Relaxed structures: GaAl2AsSb2

In GaAl2AsSb2, every Ga atom was replaced by B or In. Each began in the structure of GaAl2AsSb2, and the atoms and the lattice relaxed within its symmetry.

GaAl2AsSb2 (I-4m2), relaxed in PW91 (GPAW):
{"group": "I-4m2", "cell": {"a": 4.284, "c": 18.062}, "sites": [["Al", "4e", 0, 0, 0.3254], ["As", "2d", 0, 0.5, 0.75], ["Ga", "2a", 0, 0, 0], ["Sb", "4f", 0, 0.5, 0.0872]]}

InAl2AsSb2 (I-4m2), relaxed in PW91 (GPAW):
{"group": "I-4m2", "cell": {"a": 4.368, "c": 18.509}, "sites": [["Al", "4e", 0, 0, 0.3222], ["As", "2d", 0, 0.5, 0.75], ["In", "2a", 0, 0, 0], ["Sb", "4f", 0, 0.5, 0.0949]]}

InAl2AsSb2 (I-4m2), held on the lattice of GaAl2AsSb2, relaxed in PBEsol (VASP):
{"group": "I-4m2", "cell": {"a": 4.245, "c": 17.875}, "sites": [["Al", "4e", 0, 0, 0.3214], ["As", "2d", 0, 0.5, 0.75], ["In", "2a", 0, 0, 0], ["Sb", "4f", 0, 0.5, 0.095]]}
